Relaxed structures from a DFT study of Ge on Si's site in ZrSiO4 (I41/amd)

They can include metastable forms and reference structures, such as a clean host or a free molecule. Learned potentials proposed many of the starting structures, and made any amorphous part.

A periodic cell (GeO64Si15Zr16, charge +2), relaxed in DD-RSH-CAM:
96
Lattice="6.6226 -6.6226 5.988 6.6226 6.6226 5.988 -6.6226 -6.6226 5.988" pbc="T T T"
O -1.23 -1.747 2.701
O 1.175 -1.618 2.657
Si -0.012 -1.655 3.766
Zr 3.444 1.647 3.803
O 3.299 -2.864 4.138
O 3.312 -0.445 4.182
O 0.02 -2.865 4.838
O 0 -0.435 4.839
Zr 0.01 -4.957 5.237
Si 3.301 -1.667 5.238
O 4.529 -4.971 5.632
O 2.102 -4.95 5.639
O -2.17 -4.964 5.65
O 2.167 1.636 5.745
O 4.586 1.654 5.692
O -4.674 -5.065 5.836
O 2.106 -1.671 6.339
O 4.522 -1.656 6.296
Si 3.313 -4.98 6.71
Zr 6.614 -1.525 6.675
Si -3.344 -4.992 6.762
Zr 0.001 -1.668 6.762
Si 3.388 1.643 6.784
Zr 6.585 4.862 6.789
O 6.637 -3.616 6.945
O -0.008 -6.152 7.131
O 0.001 -3.746 7.154
O 6.655 0.484 7.154
O 6.641 2.866 7.164
O 6.161 -6.099 7.676
O 3.232 -6.196 7.778
O -3.374 -3.77 7.828
O 3.347 -3.792 7.818
O -3.29 -6.181 7.854
O 3.377 0.437 7.852
O 3.368 2.849 7.85
Zr -3.316 -8.285 8.224
Zr 3.291 -8.3 8.232
Si 0.01 -4.954 8.211
Ge 7.002 -4.612 8.215
Zr 3.308 -1.663 8.244
Si 6.64 1.663 8.251
O -1.217 -8.218 8.607
O 1.197 -8.224 8.609
O 7.82 -1.726 8.641
O 5.409 -1.641 8.622
O -1.201 -1.605 8.686
O 1.2 -1.611 8.7
O 5.495 -5.401 8.824
O 1.214 -4.954 9.297
O -1.165 -4.938 9.313
O 5.439 1.651 9.328
O 7.847 1.659 9.308
O 7.974 -4.915 9.519
Si -0.01 -8.205 9.674
Zr 3.216 -5.007 9.675
Si 6.602 -1.68 9.711
Zr 3.354 1.637 9.735
Zr 9.922 1.655 9.697
Si -0.006 -1.589 9.785
O 3.32 -7.088 10.126
O 3.307 -2.888 10.136
O 9.917 -0.447 10.142
O 3.252 -9.516 10.178
O 9.989 -2.871 10.158
O 3.288 -0.455 10.165
O -0.017 -9.426 10.714
O 6.538 -2.974 10.691
O 0 -7.008 10.769
O -0.004 -2.833 10.833
O 6.629 -0.492 10.808
O -0.025 -0.4 10.921
Zr -0.04 -11.473 11.082
Si 3.307 -8.286 11.227
Zr 0.047 -4.928 11.227
Si 3.287 -1.678 11.225
Si 9.932 -1.659 11.224
Zr 6.739 -5 11.366
O 4.572 -4.989 11.533
O 2.139 -4.974 11.616
O 4.52 -8.299 12.308
O 2.096 -8.233 12.295
O 2.079 -1.661 12.316
O 4.508 -1.671 12.287
O 8.705 -1.708 12.276
O 11.13 -1.647 12.326
Si 3.381 -4.974 12.667
Zr 6.606 -1.625 12.702
O 6.657 -3.747 13.136
O 6.661 -6.163 13.172
O 3.364 -6.171 13.763
O 3.358 -3.767 13.751
Zr 3.32 -8.27 14.22
Si 6.657 -4.941 14.221
O 5.429 -4.936 15.264
O 7.85 -4.941 15.309

A periodic cell (GeO64Si15Zr16), relaxed in DD-RSH-CAM:
96
Lattice="6.6226 -6.6226 5.988 6.6226 6.6226 5.988 -6.6226 -6.6226 5.988" pbc="T T T"
O -1.207 -1.641 2.667
O 1.207 -1.64 2.666
Si 0.001 -1.653 3.743
Zr 3.331 1.657 3.765
O 3.311 -2.862 4.164
O 3.32 -0.445 4.166
O 0 -2.866 4.814
O -0.001 -0.452 4.829
Zr 0.001 -4.97 5.241
Si 3.314 -1.654 5.239
O -4.516 -4.968 5.652
O -2.102 -4.967 5.665
O 2.102 -4.967 5.666
O 4.517 -4.967 5.653
O 2.114 1.655 5.696
O 4.53 1.655 5.67
O 2.106 -1.655 6.314
O 4.521 -1.648 6.313
Si -3.314 -4.968 6.737
Si 3.314 -4.968 6.737
Zr 0.002 -1.664 6.734
Zr 6.622 -1.638 6.717
Zr 6.622 4.947 6.713
Si 3.325 1.655 6.755
O 6.622 -6.217 7.058
O 6.624 -3.718 7.058
O 0 -6.175 7.152
O 0 -3.761 7.151
O 6.623 0.449 7.162
O 6.624 2.861 7.163
O -3.326 -6.175 7.813
O 3.327 -6.175 7.814
O -3.327 -3.76 7.813
O 3.327 -3.76 7.813
O 3.329 0.445 7.826
O 3.329 2.865 7.827
Zr -3.313 -8.275 8.235
Zr 3.313 -8.276 8.229
Si 0 -4.967 8.228
Ge 6.623 -4.967 8.235
Zr 3.315 -1.66 8.235
Si 6.623 1.655 8.239
O -1.21 -8.262 8.641
O 1.211 -8.262 8.642
O -1.21 -1.673 8.642
O 1.211 -1.673 8.642
O 5.415 -1.671 8.654
O 7.831 -1.67 8.654
O -1.206 -4.967 9.304
O 1.206 -4.968 9.305
O 5.417 1.656 9.317
O 7.83 1.655 9.316
O 5.372 -4.968 9.411
O 7.874 -4.97 9.41
Si 0 -8.266 9.713
Si 0 -1.669 9.713
Si 6.623 -1.66 9.73
Zr 3.319 1.654 9.736
Zr 9.928 1.654 9.74
Zr 3.292 -4.966 9.75
O 3.312 -9.484 10.152
O 3.305 -7.069 10.153
O 3.303 -2.866 10.155
O 9.942 -2.867 10.155
O 3.311 -0.45 10.153
O 9.935 -0.45 10.153
O 0 -9.477 10.772
O 0 -7.061 10.798
O 0.001 -2.874 10.797
O 6.623 -2.861 10.815
O 0.001 -0.457 10.771
O 6.622 -0.447 10.802
Zr -0.001 -11.59 11.181
Si 3.31 -8.277 11.228
Zr -0.001 -4.967 11.227
Si 3.31 -1.658 11.228
Si 9.936 -1.658 11.228
Zr 6.625 -4.965 11.272
O 2.094 -4.968 11.657
O 4.51 -4.968 11.684
O 2.102 -8.27 12.302
O 4.517 -8.278 12.304
O 2.102 -1.664 12.302
O 4.518 -1.657 12.303
O 8.728 -1.656 12.302
O 11.145 -1.664 12.301
Si 3.298 -4.968 12.742
Zr 6.624 -1.649 12.718
O 6.623 -6.179 13.153
O 6.623 -3.755 13.153
O 3.295 -6.177 13.814
O 3.294 -3.758 13.815
Zr 3.308 -8.283 14.226
Si 6.623 -4.967 14.221
O 5.411 -4.967 15.289
O 7.835 -4.967 15.29

A periodic cell (GeO64Si15Zr16, charge -1, net moment 1 μB), relaxed in DD-RSH-CAM:
96
Lattice="6.6226 -6.6226 5.988 6.6226 6.6226 5.988 -6.6226 -6.6226 5.988" pbc="T T T"
O -1.192 -1.634 2.628
O 1.227 -1.655 2.668
Si 0.003 -1.631 3.72
Zr 3.251 1.648 3.74
O 3.326 -2.87 4.173
O 3.319 -0.454 4.154
O -0.004 -2.851 4.794
O -0.028 -0.439 4.815
Zr 0.012 -4.96 5.235
Si 3.317 -1.656 5.235
O -4.463 -4.91 5.591
O -2.074 -4.968 5.67
O 2.121 -4.978 5.675
O 4.533 -5.001 5.654
O 4.516 1.644 5.657
O 2.103 1.655 5.689
O 4.52 -1.655 6.316
O 2.103 -1.646 6.298
Si -3.307 -4.967 6.721
Si 3.341 -4.969 6.749
Zr -0.005 -1.661 6.703
Zr 6.621 -1.723 6.73
Si 3.319 1.653 6.742
Zr 6.644 4.948 6.657
O 6.925 -6.289 6.859
O 0.005 -3.767 7.139
O 6.629 -3.78 7.065
O 6.629 2.834 7.147
O 0.007 -6.174 7.152
O 6.618 0.414 7.167
O -3.338 -6.185 7.783
O 3.341 -6.165 7.842
O -3.331 -3.768 7.806
O 3.317 -3.746 7.801
O 3.325 0.444 7.817
O 3.329 2.866 7.811
Zr -3.318 -8.281 8.227
Zr 3.332 -8.264 8.23
Ge 6.453 -5.148 8.23
Si -0.016 -4.966 8.232
Zr 3.315 -1.668 8.232
Si 6.63 1.633 8.226
O -1.206 -8.273 8.642
O 1.217 -8.267 8.647
O -1.223 -1.723 8.606
O 1.206 -1.698 8.606
O 5.411 -1.687 8.674
O 7.828 -1.684 8.653
O -1.234 -4.978 9.292
O 1.185 -4.967 9.311
O 5.422 1.657 9.305
O 7.83 1.653 9.318
O 7.818 -4.963 9.394
O 5.307 -4.672 9.595
Si 0.003 -8.278 9.716
Si -0.009 -1.713 9.67
Si 6.629 -1.657 9.737
Zr 3.333 1.662 9.724
Zr 3.298 -4.952 9.8
Zr 9.936 1.645 9.754
O 3.338 -9.474 10.129
O 3.265 -2.848 10.149
O 9.936 -0.463 10.146
O 3.317 -7.065 10.161
O 9.928 -2.873 10.156
O 3.312 -0.439 10.155
O -0.029 -0.484 10.682
O 0.007 -9.493 10.771
O -0.006 -7.081 10.801
O -0.001 -2.899 10.773
O 6.628 -0.424 10.788
O 6.683 -2.813 10.867
Zr 0.041 -11.623 11.191
Si 3.311 -8.281 11.221
Zr -0.022 -4.997 11.224
Si 3.321 -1.652 11.223
Si 9.937 -1.662 11.225
Zr 6.597 -4.932 11.255
O 2.076 -4.974 11.674
O 4.491 -4.998 11.764
O 2.1 -8.292 12.291
O 4.51 -8.283 12.3
O 2.124 -1.71 12.297
O 4.533 -1.66 12.293
O 11.152 -1.657 12.285
O 8.744 -1.635 12.316
Zr 6.635 -1.641 12.723
Si 3.261 -4.982 12.776
O 6.618 -6.192 13.155
O 6.624 -3.756 13.16
O 3.253 -6.196 13.838
O 3.275 -3.767 13.84
Zr 3.296 -8.3 14.216
Si 6.618 -4.978 14.217
O 5.404 -4.976 15.279
O 7.84 -4.974 15.274

A periodic cell (GeO64Si15Zr16, charge -2), relaxed in DD-RSH-CAM:
96
Lattice="6.6226 -6.6226 5.988 6.6226 6.6226 5.988 -6.6226 -6.6226 5.988" pbc="T T T"
O 0.509 0.298 0.718
O -1.201 -1.693 2.623
O 1.228 -1.632 2.669
Si -0.005 -1.618 3.709
Zr 3.194 1.65 3.743
O 3.326 -2.869 4.178
O 3.317 -0.453 4.153
O 0.009 -2.84 4.791
O -0.054 -0.436 4.817
Zr 0.024 -4.95 5.234
Si 3.318 -1.653 5.235
O -4.417 -4.834 5.56
O -2.05 -4.964 5.678
O 2.13 -4.974 5.68
O 4.536 -5.024 5.655
O 4.514 1.644 5.662
O 2.101 1.656 5.705
O 4.519 -1.658 6.317
O 2.104 -1.637 6.295
Zr 6.658 4.988 6.621
Si -3.297 -4.956 6.717
Zr 6.618 -1.799 6.737
Zr -0.008 -1.652 6.692
Si 3.321 1.652 6.745
Si 3.351 -4.973 6.758
O 0.014 -3.766 7.135
O 6.619 -3.818 7.063
O 6.643 2.831 7.136
O 0.016 -6.172 7.156
O 6.619 0.405 7.174
O -3.338 -6.19 7.761
O -3.333 -3.767 7.81
O 3.329 -3.737 7.793
O 3.333 0.442 7.821
O 3.329 2.867 7.812
O 3.311 -6.163 7.854
Zr -3.324 -8.281 8.227
Zr 3.342 -8.253 8.229
Ge 6.336 -5.319 8.24
Si -0.013 -4.962 8.238
Zr 3.31 -1.67 8.232
Si 6.635 1.635 8.218
O -1.209 -8.269 8.641
O 1.217 -8.263 8.649
O -1.236 -1.766 8.578
O 1.197 -1.703 8.595
O 5.402 -1.685 8.693
O 7.826 -1.695 8.653
O -1.241 -4.976 9.284
O 1.183 -4.955 9.319
O 5.426 1.668 9.303
O 7.831 1.66 9.321
O 7.803 -4.954 9.41
Si -0.03 -1.733 9.644
Si 0.002 -8.274 9.717
O 5.272 -4.521 9.704
Si 6.632 -1.651 9.741
Zr 3.34 1.678 9.719
Zr 3.336 -4.933 9.829
Zr 9.946 1.642 9.766
O 3.342 -9.459 10.118
O 3.233 -2.826 10.139
O 9.929 -0.466 10.146
O 3.326 -7.059 10.166
O 9.926 -2.871 10.164
O 3.304 -0.423 10.171
O -0.111 -0.494 10.62
O 0.011 -9.492 10.762
O -0.008 -7.081 10.799
O 0.003 -2.9 10.766
O 6.633 -0.406 10.781
O 6.726 -2.778 10.895
Zr 0.074 -11.641 11.208
Si 3.308 -8.277 11.219
Zr -0.028 -5.006 11.225
Zr 6.579 -4.901 11.239
Si 9.94 -1.658 11.228
Si 3.324 -1.648 11.224
O 2.074 -4.972 11.682
O 4.485 -5.037 11.82
O 2.098 -8.296 12.288
O 4.505 -8.289 12.296
O 2.144 -1.76 12.305
O 4.544 -1.66 12.284
O 8.752 -1.626 12.324
O 11.156 -1.641 12.285
Zr 6.646 -1.633 12.731
Si 3.244 -4.992 12.798
O 6.618 -6.198 13.161
O 6.625 -3.751 13.166
O 3.222 -6.206 13.858
O 3.265 -3.773 13.857
Zr 3.288 -8.307 14.217
Si 6.615 -4.981 14.217
O 5.394 -4.967 15.268
O 7.842 -4.981 15.27

A periodic cell (GeO64Si15Zr16, charge +1, net moment 1 μB), relaxed in DD-RSH-CAM:
96
Lattice="6.6226 -6.6226 5.988 6.6226 6.6226 5.988 -6.6226 -6.6226 5.988" pbc="T T T"
O -1.198 -1.645 2.648
O 1.2 -1.644 2.648
Si 0.001 -1.647 3.74
Zr 3.352 1.653 3.769
O 3.325 -2.874 4.169
O 3.315 -0.454 4.164
O 0.001 -2.864 4.808
O 0 -0.443 4.822
Zr 0.001 -4.961 5.246
Si 3.314 -1.661 5.241
O -4.568 -5.012 5.698
O -2.126 -4.965 5.657
O 2.128 -4.965 5.657
O 4.571 -5.012 5.699
O 2.118 1.65 5.698
O 4.538 1.649 5.669
O 2.106 -1.661 6.319
O 4.526 -1.647 6.311
Si -3.325 -4.975 6.743
Si 3.327 -4.975 6.743
Zr 0.001 -1.665 6.732
Zr 6.624 -1.605 6.707
Zr 6.623 4.815 6.711
Si 3.331 1.651 6.754
O 6.624 -3.695 7.013
O 0.001 -6.165 7.14
O 6.623 -6.2 7.147
O 0.001 -3.758 7.147
O 6.623 0.439 7.163
O 6.624 2.829 7.162
O -3.33 -6.18 7.822
O 3.332 -6.18 7.822
O -3.333 -3.765 7.815
O 3.334 -3.765 7.816
O 3.334 0.445 7.831
O 3.343 2.861 7.826
Zr -3.306 -8.28 8.236
Zr 3.308 -8.28 8.236
Si 0.001 -4.965 8.221
Zr 3.312 -1.664 8.235
Ge 6.623 -4.776 8.309
Si 6.623 1.628 8.251
O -1.208 -8.252 8.627
O 1.21 -8.252 8.627
O -1.206 -1.658 8.651
O 1.208 -1.658 8.651
O 5.418 -1.681 8.651
O 7.829 -1.68 8.651
O -1.202 -4.97 9.301
O 1.203 -4.97 9.301
O 5.418 1.645 9.32
O 7.829 1.645 9.32
O 5.357 -4.946 9.419
O 7.889 -4.947 9.419
Si 0.001 -8.253 9.693
Si 6.623 -1.654 9.731
Si 0.001 -1.649 9.727
Zr 3.33 1.647 9.732
Zr 9.917 1.647 9.732
Zr 3.272 -4.97 9.757
O 3.3 -9.496 10.157
O 3.309 -7.076 10.153
O 3.289 -2.868 10.157
O 9.957 -2.868 10.157
O 3.307 -0.449 10.153
O 9.94 -0.449 10.153
O 0.001 -9.469 10.746
O 0.001 -7.056 10.786
O 0.001 -2.881 10.795
O 6.624 -2.866 10.806
O 0.001 -0.453 10.812
O 6.623 -0.443 10.802
Zr 0.001 -11.538 11.109
Si 3.311 -8.284 11.229
Zr 0.001 -4.985 11.207
Si 3.302 -1.657 11.227
Si 9.945 -1.657 11.227
Zr 6.623 -4.972 11.298
O 2.086 -4.974 11.658
O 4.507 -4.973 11.686
O 2.098 -8.269 12.298
O 4.518 -8.284 12.307
O 2.086 -1.656 12.301
O 4.508 -1.66 12.304
O 8.738 -1.66 12.304
O 11.161 -1.656 12.301
Si 3.293 -4.972 12.742
Zr 6.624 -1.64 12.704
O 6.624 -3.751 13.145
O 6.623 -6.176 13.151
O 3.29 -6.178 13.819
O 3.28 -3.761 13.814
Zr 3.312 -8.286 14.223
Si 6.623 -4.96 14.209
O 5.412 -4.957 15.28
O 7.834 -4.957 15.28
